Relaxed structures: MoSeTe

Sheets with different numbers of (001) layers were taken from layered MoSeTe, stacked as in the bulk. Indices refer to the conventional cell of the ordered crystal (Pnma). Each sheet stands free in vacuum, and its atoms and in-plane lattice relaxed.

MoSeTe (Pnma), relaxed in LDA (SIESTA):
{"group": "Pnma", "cell": {"a": 5.993, "b": 3.362, "c": 13.069}, "sites": [["Mo", "4c", 0.1926, 0.25, 0.0067], ["Se", "4c", 0.0782, 0.25, 0.3994], ["Te", "4c", 0.0752, 0.75, 0.1601]]}

A sheet of MoSeTe (Pnma), 1 layer, relaxed in PBE+D3(BJ) (VASP):
6
Lattice="3.3154 0 0 0 6.02 0 0 0 17.1732" pbc="T T F"
Te 2.487 0.468 6.497
Se 0.829 3.467 7.22
Mo 0.829 1.176 8.52
Mo 2.487 4.844 8.653
Se 2.487 2.553 9.953
Te 0.829 5.552 10.676

A sheet of MoSeTe (Pnma), 1 layer, relaxed in LDA (SIESTA):
6
Lattice="3.3288 0 0 0 5.9662 0 0 0 17.1732" pbc="T T F"
Te 2.497 0.469 6.497
Se 0.832 3.447 7.228
Mo 0.832 1.154 8.513
Mo 2.497 4.812 8.66
Se 2.497 2.519 9.946
Te 0.832 5.498 10.677

A sheet of MoSeTe (Pnma), 2 layers, relaxed in PBE+D3(BJ) (VASP):
12
Lattice="3.338 0 0 0 6.0164 0 0 0 23.6498" pbc="T T F"
Te 2.503 0.455 6.472
Se 0.834 3.472 7.197
Mo 0.834 1.169 8.481
Mo 2.503 4.841 8.638
Se 2.503 2.545 9.88
Te 0.834 5.568 10.651
Te 0.834 2.559 12.998
Se 2.503 5.554 13.77
Mo 2.503 1.832 15.012
Mo 0.834 4.177 15.169
Se 0.834 0.463 16.453
Te 2.503 3.463 17.178

A sheet of MoSeTe (Pnma), 2 layers, relaxed in LDA (SIESTA):
12
Lattice="3.349 0 0 0 5.9727 0 0 0 23.6498" pbc="T T F"
Te 2.512 0.46 6.467
Se 0.837 3.456 7.197
Mo 0.837 1.149 8.471
Mo 2.512 4.817 8.635
Se 2.512 2.519 9.871
Te 0.837 5.517 10.65
Te 0.837 2.531 13
Se 2.512 5.506 13.778
Mo 2.512 1.83 15.014
Mo 0.837 4.135 15.179
Se 0.837 0.47 16.453
Te 2.512 3.446 17.183

A sheet of MoSeTe (Pnma), 3 layers, relaxed in PBE+D3(BJ) (VASP):
18
Lattice="3.3449 0 0 0 6.0204 0 0 0 30.1265" pbc="T T F"
Te 2.509 0.472 6.468
Se 0.836 3.491 7.192
Mo 0.836 1.186 8.474
Mo 2.509 4.861 8.632
Se 2.509 2.565 9.869
Te 0.836 5.587 10.642
Te 0.836 2.573 12.97
Se 2.509 5.555 13.748
Mo 2.509 1.84 14.976
Mo 0.836 4.18 15.151
Se 0.836 0.465 16.378
Te 2.509 3.447 17.156
Te 2.509 0.433 19.485
Se 0.836 3.456 20.258
Mo 0.836 1.159 21.495
Mo 2.509 4.834 21.653
Se 2.509 2.529 22.935
Te 0.836 5.548 23.659

A sheet of MoSeTe (Pnma), 3 layers, relaxed in LDA (SIESTA):
18
Lattice="3.3542 0 0 0 5.979 0 0 0 30.1265" pbc="T T F"
Te 2.516 0.48 6.439
Se 0.839 3.479 7.169
Mo 0.839 1.17 8.441
Mo 2.516 4.842 8.606
Se 2.516 2.542 9.839
Te 0.839 5.541 10.618
Te 0.839 2.543 12.965
Se 2.516 5.51 13.747
Mo 2.516 1.838 14.974
Mo 0.839 4.14 15.152
Se 0.839 0.468 16.38
Te 2.516 3.436 17.161
Te 2.516 0.438 19.509
Se 0.839 3.436 20.287
Mo 0.839 1.137 21.521
Mo 2.516 4.808 21.685
Se 2.516 2.499 22.957
Te 0.839 5.498 23.687
